Crystal record: SrPtZn (Pnma)

The starting structure is a calculated one from the Materials Cloud three-dimensional crystals database, as copied in the data set Massive Atomic Diversity.

Method
We optimised the atoms and lattice with plane-wave r2SCAN in our DFT code, keeping the symmetry. We then ran the hybrid HSE06 (our DFT code) on the result. For comparison we relaxed it with PBEsol (our DFT code) and the machine-learned potential SevenNet-l3i5.

Computing times, on virtual CPUs of a shared AMD EPYC server
Method | k-points | One run
r2SCAN (our DFT code) | 4×7×4 | 83 s on 1 CPU
r2SCAN (VASP) | 4×7×4 | not given
PBEsol (our DFT code) | 4×7×4 | 44 s on 1 CPU
OFR2 (VASP) | 4×7×4 | not given
r2SCAN+SOC (our DFT code) | 4×7×4 | 58 s on 4 CPUs
HSE06 (our DFT code) | 4×7×4 | 2.3 min on 6 CPUs
HSE03+SOC (our DFT code) | 4×7×4 | 4.5 min on 16 CPUs
SevenNet-l3i5 | n/a | under 1 s on 1 CPU
One run is the wall time to compute the 12-atom cell from scratch, at fixed geometry with those k-points, plus any analysis of its bands, orbitals and charges, which differs between methods.

HSE06 tends to make a metal's bands too wide and its moments too large, so a GGA is often nearer to measurement. The density of states is a broadened average over interpolated bands, and can be 20% or more from the value at the Fermi level itself.

Structure
The crystal is orthorhombic (Pnma). Its primitive cell in extended XYZ format, in Å:
12
Lattice="7.4283 0 0 0 4.478 0 0 0 7.8453" pbc="T T T"
Zn 4.936 1.12 0.625
Zn 2.492 3.359 7.22
Zn 6.206 3.359 4.548
Zn 1.222 1.12 3.297
Sr 3.781 1.12 5.436
Sr 3.648 3.359 2.409
Sr 7.362 3.359 1.514
Sr 0.066 1.12 6.331
Pt 5.925 1.12 3.15
Pt 1.504 3.359 4.695
Pt 5.218 3.359 7.073
Pt 2.21 1.12 0.773

Stability
At 0 K, PBEsol finds no imaginary vibration at the zone centre.

Properties
Property | Method and value
Formation energy (eV/atom) | r2SCAN gives −0.773, PBEsol gives −0.670, SevenNet-l3i5 gives −0.713
Volume per atom (Å³) | r2SCAN gives 21.75, PBEsol gives 21.13, SevenNet-l3i5 gives 22.34
Bulk modulus (GPa) | PBEsol gives 76, SevenNet-l3i5 gives 68
Density of states within 0.4 eV of E_F (states/eV per atom) | r2SCAN gives 0.33, HSE06 gives 0.29, PBEsol gives 0.35
Shear modulus (GPa) | PBEsol gives 31, SevenNet-l3i5 gives 20
Debye temperature from elasticity (K) | PBEsol gives 222, SevenNet-l3i5 gives 180
Highest phonon at Γ (cm⁻¹) | PBEsol gives 173, SevenNet-l3i5 gives 154

It has no band gap in r2SCAN. It has none in HSE06 or HSE03+SOC either.